Relaxed structures: HgZnSeTe

In HgZnSeTe, one Zn atom in 7 was replaced by Cu, Ag or In. All runs used one cell of 28 atoms, in which the atoms and the lattice relaxed.

Cu substituting for Zn in HgZnSeTe (R3m), 1 in 7, spin-polarized, relaxed in PBEsol:
{"group": "R3", "cell": {"a": 11.349, "c": 21.045}, "sites": [["Cu", "3a", 0, 0, 0.6395], ["Hg", "3a", 0, 0, 0.1465], ["Hg", "9b", 0.0475, 0.8081, 0.8107], ["Hg", "9b", 0.145, 0.4335, 0.146], ["Se", "3a", 0, 0, 0.5277], ["Se", "9b", 0.0491, 0.8098, 0.1905], ["Se", "9b", 0.1432, 0.4291, 0.5237], ["Te", "3a", 0, 0, 0.0137], ["Te", "9b", 0.0458, 0.8151, 0.6788], ["Te", "9b", 0.1426, 0.4279, 0.0132], ["Zn", "9b", 0.0482, 0.8078, 0.3057], ["Zn", "9b", 0.144, 0.4265, 0.639]]}

Ag substituting for Zn in HgZnSeTe (R3m), 1 in 7, spin-polarized, relaxed in PBEsol:
{"group": "R3", "cell": {"a": 11.412, "c": 21.156}, "sites": [["Ag", "3a", 0, 0, 0.3584], ["Hg", "3a", 0, 0, 0.8536], ["Hg", "9b", 0.0454, 0.2357, 0.5217], ["Hg", "9b", 0.1401, 0.7149, 0.8538], ["Se", "3a", 0, 0, 0.4796], ["Se", "9b", 0.0476, 0.2373, 0.1435], ["Se", "9b", 0.1451, 0.7173, 0.4757], ["Te", "3a", 0, 0, 0.9863], ["Te", "9b", 0.0454, 0.2387, 0.6543], ["Te", "9b", 0.1373, 0.7157, 0.9853], ["Zn", "9b", 0.0483, 0.2373, 0.0287], ["Zn", "9b", 0.1414, 0.7116, 0.3609]]}

In substituting for Zn in HgZnSeTe (R3m), 1 in 7, relaxed in PBEsol:
{"group": "R3", "cell": {"a": 11.501, "c": 21.271}, "sites": [["Hg", "3a", 0, 0, 0.855], ["Hg", "9b", 0.0503, 0.2444, 0.5226], ["Hg", "9b", 0.1426, 0.7148, 0.8497], ["In", "3a", 0, 0, 0.3618], ["Se", "3a", 0, 0, 0.4842], ["Se", "9b", 0.0482, 0.2391, 0.1432], ["Se", "9b", 0.1447, 0.7148, 0.476], ["Te", "3a", 0, 0, 0.9873], ["Te", "9b", 0.0472, 0.2381, 0.6543], ["Te", "9b", 0.1321, 0.7175, 0.9835], ["Zn", "9b", 0.0432, 0.2346, 0.0292], ["Zn", "9b", 0.1458, 0.7134, 0.3621]]}
